Relaxed structures: CoAg4

In CoAg4, every Co atom was replaced by Ni, Ru or Rh. Each began in the structure of CoAg4, and the atoms and the lattice relaxed within its symmetry.

RhAg4 (P-1), held on the lattice of CoAg4, relaxed in PBEsol:
{"group": "P-1", "cell": {"a": 3.949, "b": 4.85, "c": 4.852, "alpha": 80.41, "beta": 66.0, "gamma": 66.03}, "sites": [["Ag", "2i", 0.2018, 0.1969, 0.3994], ["Ag", "2i", 0.3988, 0.3995, 0.8031], ["Rh", "1a", 0, 0, 0]]}
